Relaxed structures: HfZrO4

Biaxial strain was applied to HfZrO4 in the (110) plane. Positive strain is tensile. The atoms and the rest of the lattice relaxed, so that the only stress is the imposed one.

HfZrO4 (P-4m2), -1.6% biaxial strain in the (110) plane, relaxed in PBEsol (VASP):
{"group": "C222", "cell": {"a": 4.967, "b": 5.081, "c": 5.072}, "sites": [["Hf", "2c", 0, 0.5, 0.5], ["O", "4k", 0.25, 0.25, 0.211], ["O", "4k", 0.25, 0.25, 0.7068], ["Zr", "2a", 0, 0, 0]]}

HfZrO4 (P-4m2), -0.8% biaxial strain in the (110) plane, relaxed in PBEsol (VASP):
{"group": "C222", "cell": {"a": 5.007, "b": 5.064, "c": 5.113}, "sites": [["Hf", "2c", 0, 0.5, 0.5], ["O", "4k", 0.25, 0.25, 0.2078], ["O", "4k", 0.25, 0.25, 0.7035], ["Zr", "2a", 0, 0, 0]]}

HfZrO4 (P-4m2), +0.8% biaxial strain in the (110) plane, relaxed in PBEsol (VASP):
{"group": "C222", "cell": {"a": 5.031, "b": 5.088, "c": 5.195}, "sites": [["Hf", "2c", 0, 0.5, 0.5], ["O", "4k", 0.25, 0.25, 0.3031], ["O", "4k", 0.25, 0.25, 0.7987], ["Zr", "2a", 0, 0, 0]]}

HfZrO4 (P-4m2), +1.6% biaxial strain in the (110) plane, relaxed in PBEsol (VASP):
{"group": "C222", "cell": {"a": 5.014, "b": 5.128, "c": 5.237}, "sites": [["Hf", "2c", 0, 0.5, 0.5], ["O", "4k", 0.25, 0.25, 0.3062], ["O", "4k", 0.25, 0.25, 0.8019], ["Zr", "2a", 0, 0, 0]]}

HfZrO4 (P-4m2), +1.6% biaxial strain in the (110) plane, other dimensions held, relaxed in PBEsol (VASP):
{"group": "C222", "cell": {"a": 5.048, "b": 5.128, "c": 5.237}, "sites": [["Hf", "2c", 0, 0.5, 0.5], ["O", "4k", 0.25, 0.25, 0.3071], ["O", "4k", 0.25, 0.25, 0.8027], ["Zr", "2a", 0, 0, 0]]}
